Relaxed structures: MgHg2S3

Films of MgHg2S3 with (11-20) faces were cut to different thicknesses. Each has the bulk's composition, and bare surfaces. Indices refer to the conventional cell of the ordered crystal (P3m1). On the cubic axes of the simpler crystal in which Mg and Hg aren't told apart, (11-20) is of the type {110}. The in-plane lattice was held at the bulk's, and all atoms relaxed.

MgHg2S3 (P3m1), relaxed in r2SCAN (VASP):
{"group": "P3m1", "cell": {"a": 4.138, "c": 10.08}, "sites": [["Hg", "1a", 0, 0, 0.9954], ["Hg", "1c", "2/3", "1/3", 0.3407], ["Mg", "1b", "1/3", "2/3", 0.663], ["S", "1a", 0, 0, 0.2493], ["S", "1b", "1/3", "2/3", 0.9057], ["S", "1c", "2/3", "1/3", 0.5959]]}

The (11-20) surface of MgHg2S3 (P3m1), 4.1 Å film, relaxed in r2SCAN (VASP):
12
Lattice="10.08 0 0 0 7.1679 0 0 0 15.0607" pbc="T T F"
S 1.085 1.532 6.298
S 7.703 3.716 6.275
S 4.23 6.012 6.426
Mg 3.195 0.845 7.204
Hg 9.976 3.633 7.233
Hg 6.572 5.765 7.209
Hg 9.976 0.049 7.827
Hg 6.572 2.181 7.852
Mg 3.195 4.429 7.857
S 4.23 2.429 8.635
S 7.703 0.132 8.786
S 1.085 5.116 8.763

The (11-20) surface of MgHg2S3 (P3m1), 4.1 Å film, relaxed in PBEsol (VASP):
12
Lattice="9.9852 0 0 0 7.138 0 0 0 15.0607" pbc="T T F"
S 1.07 1.54 6.294
S 7.631 3.723 6.299
S 4.188 5.969 6.382
Mg 3.163 0.813 7.235
Hg 9.901 3.604 7.237
Hg 6.499 5.764 7.21
Hg 9.901 0.035 7.823
Mg 3.163 4.382 7.826
Hg 6.499 2.195 7.85
S 4.188 2.4 8.679
S 7.631 0.154 8.762
S 1.07 5.109 8.766

The (11-20) surface of MgHg2S3 (P3m1), 6.2 Å film, relaxed in r2SCAN (VASP):
18
Lattice="10.08 0 0 0 7.1679 0 0 0 17.1214" pbc="T T F"
S 0.983 1.196 6.293
S 7.52 3.611 6.293
S 4.107 6.052 6.505
Hg 9.914 3.317 6.814
Mg 3.298 1.09 6.861
Hg 6.525 5.806 6.913
S 7.754 0.144 8.561
Hg 0.341 0.196 8.561
S 4.201 2.542 8.561
Hg 6.873 2.579 8.561
S 0.942 4.841 8.561
Mg 3.396 4.897 8.561
Hg 6.525 5.806 10.209
Mg 3.298 1.09 10.26
Hg 9.914 3.317 10.308
S 4.107 6.052 10.616
S 0.983 1.196 10.828
S 7.52 3.611 10.828

The (11-20) surface of MgHg2S3 (P3m1), 6.2 Å film, relaxed in PBEsol (VASP):
18
Lattice="9.9852 0 0 0 7.138 0 0 0 17.1214" pbc="T T F"
S 0.943 1.18 6.299
S 7.449 3.599 6.31
S 4.074 6.013 6.482
Hg 9.827 3.306 6.845
Mg 3.26 1.075 6.874
Hg 6.475 5.783 6.938
Hg 0.339 0.2 8.561
S 7.682 0.158 8.561
S 4.175 2.536 8.561
Hg 6.802 2.573 8.561
S 0.93 4.832 8.561
Mg 3.386 4.894 8.561
Mg 3.26 1.075 10.247
Hg 6.475 5.783 10.183
Hg 9.827 3.306 10.276
S 4.074 6.013 10.639
S 0.943 1.18 10.823
S 7.449 3.599 10.811

The (11-20) surface of MgHg2S3 (P3m1), 8.2 Å film, relaxed in r2SCAN (VASP):
24
Lattice="10.08 0 0 0 7.1679 0 0 0 19.1822" pbc="T T F"
S 0.955 1.327 6.189
S 7.652 3.69 6.244
S 4.103 6.028 6.508
Mg 3.179 1 7.013
Hg 10.011 3.432 7.082
Hg 6.491 5.738 7.071
Hg 0.047 0.003 8.079
Hg 6.752 2.335 8.126
Mg 3.424 4.841 8.496
S 4.185 2.478 8.623
S 7.656 0.064 8.719
S 0.986 4.905 8.763
S 0.986 1.321 10.419
S 7.656 3.648 10.464
S 4.185 6.062 10.559
Mg 3.424 1.257 10.687
Hg 0.047 3.587 11.103
Hg 6.752 5.919 11.057
Hg 6.491 2.154 12.111
Hg 10.011 7.016 12.101
Mg 3.179 4.583 12.169
S 4.103 2.444 12.674
S 7.652 0.106 12.938
S 0.955 4.911 12.993

The (11-20) surface of MgHg2S3 (P3m1), 8.2 Å film, relaxed in PBEsol (VASP):
24
Lattice="9.9852 0 0 0 7.138 0 0 0 19.1822" pbc="T T F"
S 0.932 1.3 6.214
S 7.556 3.66 6.277
S 4.064 5.992 6.466
Mg 3.157 0.982 7.054
Hg 9.898 3.391 7.073
Hg 6.429 5.721 7.069
Hg 0.084 0.02 8.154
Hg 6.704 2.392 8.241
Mg 3.397 4.821 8.469
S 7.583 0.074 8.696
S 4.154 2.472 8.66
S 0.96 4.864 8.754
S 0.96 1.295 10.428
S 7.583 3.643 10.486
S 4.154 6.041 10.522
Mg 3.397 1.252 10.713
Hg 6.704 5.961 10.941
Hg 0.084 3.589 11.028
Hg 6.429 2.152 12.113
Mg 3.157 4.551 12.128
Hg 9.898 6.96 12.109
S 4.064 2.423 12.716
S 7.556 0.091 12.905
S 0.932 4.869 12.968
